Computed properties of TiZr2Zn3 (P4/mmm)

This crystal was built from HfZr2Zn3 (P4/mmm) by replacing Hf by Ti.

r2SCAN: meta-GGA DFT, gave the structure
HSE06: hybrid DFT, relaxed for itself

Computing times, on virtual CPUs of a shared AMD EPYC server
Method | k-points | One run
r2SCAN | 12×12×4 | 45 s on 1 CPU
r2SCAN+rVV10 | 12×12×4 | 29 s on 1 CPU
HSE06 | 10×10×3 | 40 s on 4 CPUs
HISS | 10×10×3 | 37 s on 4 CPUs
PBEsol+DMFT (w2dynamics) | 12×12×4 | not given
One run is the wall time to compute the 6-atom cell from scratch, at fixed geometry with those k-points, plus any analysis of its bands, orbitals and charges, which differs between methods. DMFT's k-points and times are for primitive cells, which can have fewer atoms, and one run covers its bands and all the iterations of its loop.

The plasma energy is the unscreened one, from the bands' slopes on the Fermi surface, which was sampled on a fine grid of its own, and not on the k-mesh. It is not the plasmon's energy, which is shifted by transitions between bands. Among metals that have been measured, Drude fits to optical data mostly come within 10% of such values for simple and noble metals. They are up to about 40% lower for transition metals and their compounds, and lower still for strongly correlated ones. The mean over directions is a root mean square. The product ρλ of resistivity and mean free path follows from the Fermi surface alone, which was sampled on a fine grid of its own, and not on the k-mesh. It assumes one mean free path λ for all electrons, and gives neither ρ nor λ by itself. The smaller it is, the less resistivity a thin film's or wire's surfaces add. As a guide to real films it is rough: among metals that have been measured, fits to resistivity against thickness match it for some, and are larger for most, at times tenfold. The mean over directions is a harmonic one. HSE06 tends to make a metal's bands too wide and its moments too large, so a GGA is often nearer to measurement.

The crystal is tetragonal (P4/mmm). Its primitive cell in fractional coordinates:
a, b, c = 3.245, 3.245, 9.846 Å; α, β, γ = 90°, 90°, 90°
Zn 0.5 0.5 0.5
Zn 0.5 0.5 0.1466
Zn 0.5 0.5 0.8534
Zr 0 0 0.3261
Zr 0 0 0.6739
Ti 0 0 0

At 0 K, r2SCAN finds no imaginary vibration in a supercell of 192 atoms.

Formation energy (eV/atom): r2SCAN gives −0.290, HSE06 gives −0.248
Volume per atom (Å³): r2SCAN gives 17.28, HSE06 gives 17.43
Drude plasma energy (mean over directions), in eV: r2SCAN gives 1.83
Resistivity times mean free path, ρλ (mean over directions), in 10⁻¹⁶ Ω m²: r2SCAN gives 50.8

It has no band gap in r2SCAN, and the states at the Fermi level are mainly Zr d and Ti d. It has none in HSE06 or HISS either. With a finer grid through the Fermi surface, r2SCAN gives a Drude plasma energy (mean over directions) of 1.72 eV and a resistivity times mean free path, ρλ (mean over directions) of 56.6 × 10⁻¹⁶ Ω m². Dynamical mean-field theory (PBEsol+DMFT in w2dynamics; U = 3.7 eV and J = 0.57 eV on Ti d) describes the paramagnet at 600 K. Such results depend on U and J. The paramagnet is a Fermi liquid. It has a mass enhancement of 1.1 and no large unscreened d moment.